Relaxed structures: SiC

A uniaxial stress strained SiC along [0001]. Positive strain is tensile. The atoms and the rest of the lattice relaxed, so that the only stress is the imposed one.

SiC (P63mc), -0.5% uniaxial strain along [0001], relaxed in r2SCAN (VASP):
{"group": "P6_3mc", "cell": {"a": 3.076, "c": 5.022}, "sites": [["C", "2b", "1/3", "2/3", 0.8757], ["Si", "2b", "1/3", "2/3", 0.4993]]}

SiC (P63mc), -0.5% uniaxial strain along [0001], relaxed in WC (GPAW):
{"group": "P6_3mc", "cell": {"a": 3.083, "c": 5.033}, "sites": [["C", "2b", "1/3", "2/3", 0.8757], ["Si", "2b", "1/3", "2/3", 0.4993]]}

SiC (P63mc), -0.5% uniaxial strain along [0001], relaxed in LDA (CP2K):
{"group": "P6_3mc", "cell": {"a": 3.05, "c": 4.985}, "sites": [["C", "2b", "1/3", "2/3", 0.8755], ["Si", "2b", "1/3", "2/3", 0.4995]]}

SiC (P63mc), -1% uniaxial strain along [0001], relaxed in r2SCAN (VASP):
{"group": "P6_3mc", "cell": {"a": 3.077, "c": 4.997}, "sites": [["C", "2b", "1/3", "2/3", 0.876], ["Si", "2b", "1/3", "2/3", 0.499]]}

SiC (P63mc), -1% uniaxial strain along [0001], relaxed in WC (GPAW):
{"group": "P6_3mc", "cell": {"a": 3.085, "c": 5.008}, "sites": [["C", "2b", "1/3", "2/3", 0.876], ["Si", "2b", "1/3", "2/3", 0.499]]}

SiC (P63mc), -1% uniaxial strain along [0001], relaxed in LDA (CP2K):
{"group": "P6_3mc", "cell": {"a": 3.051, "c": 4.96}, "sites": [["C", "2b", "1/3", "2/3", 0.8758], ["Si", "2b", "1/3", "2/3", 0.4992]]}

SiC (P63mc), -1.5% uniaxial strain along [0001], relaxed in WC (GPAW):
{"group": "P6_3mc", "cell": {"a": 3.086, "c": 4.983}, "sites": [["C", "2b", "1/3", "2/3", 0.8764], ["Si", "2b", "1/3", "2/3", 0.4986]]}

SiC (P63mc), -1.5% uniaxial strain along [0001], relaxed in LDA (CP2K):
{"group": "P6_3mc", "cell": {"a": 3.053, "c": 4.935}, "sites": [["C", "2b", "1/3", "2/3", 0.8762], ["Si", "2b", "1/3", "2/3", 0.4988]]}

SiC (P63mc), -1.5% uniaxial strain along [0001], other dimensions held, relaxed in r2SCAN (VASP):
{"group": "P6_3mc", "cell": {"a": 3.074, "c": 4.971}, "sites": [["C", "2b", "1/3", "2/3", 0.8762], ["Si", "2b", "1/3", "2/3", 0.4988]]}

SiC (P63mc), -1.5% uniaxial strain along [0001], other dimensions held, relaxed in PBEsol (VASP):
{"group": "P6_3mc", "cell": {"a": 3.078, "c": 4.975}, "sites": [["C", "2b", "1/3", "2/3", 0.8763], ["Si", "2b", "1/3", "2/3", 0.4987]]}

SiC (P63mc), -1.5% uniaxial strain along [0001], other dimensions held, relaxed in WC (GPAW):
{"group": "P6_3mc", "cell": {"a": 3.082, "c": 4.983}, "sites": [["C", "2b", "1/3", "2/3", 0.8763], ["Si", "2b", "1/3", "2/3", 0.4987]]}

SiC (P63mc), -1.5% uniaxial strain along [0001], other dimensions held, relaxed in LDA (CP2K):
{"group": "P6_3mc", "cell": {"a": 3.049, "c": 4.935}, "sites": [["C", "2b", "1/3", "2/3", 0.8761], ["Si", "2b", "1/3", "2/3", 0.4989]]}
